Relaxed structures: Pt2HgSe3

In Pt2HgSe3, every Pt atom was replaced by Ni, Pd, Sn or Pb. Each began in the structure of Pt2HgSe3, and the atoms and the lattice relaxed within its symmetry.

Pt2HgSe3 (P-3m1), relaxed in PBE (Quantum ESPRESSO):
{"group": "P-3m1", "cell": {"a": 7.5, "c": 5.457}, "sites": [["Hg", "2d", "1/3", "2/3", 0.651], ["Pt", "1a", 0, 0, 0], ["Pt", "3e", 0, 0.5, 0], ["Se", "6i", 0.1722, 0.3445, 0.2328]]}

Ni2HgSe3 (P-3m1), held on the lattice of Pt2HgSe3, relaxed in PBE (Quantum ESPRESSO):
{"group": "P-3m1", "cell": {"a": 7.5, "c": 5.457}, "sites": [["Hg", "2d", "1/3", "2/3", 0.6481], ["Ni", "1a", 0, 0, 0], ["Ni", "3e", 0, 0.5, 0], ["Se", "6i", 0.1744, 0.3489, 0.1955]]}
